Relaxed structures: Ga2O3

The crystal structure of Ga2O3 was changed from R-3c to Cmcm or C2/m. The composition was held, and the atoms and the lattice relaxed within each structure's symmetry.

Ga2O3 (C2/m), relaxed in LDA (CP2K):
{"group": "C2/m", "cell": {"a": 12.195, "b": 3.034, "c": 5.781, "beta": 103.72}, "sites": [["Ga", "4i", 0.091, 0, 0.7955], ["Ga", "4i", 0.1589, 0.5, 0.3143], ["O", "4i", 0.0037, 0.5, 0.7448], ["O", "4i", 0.1667, 0, 0.11], ["O", "4i", 0.173, 0, 0.5612]]}
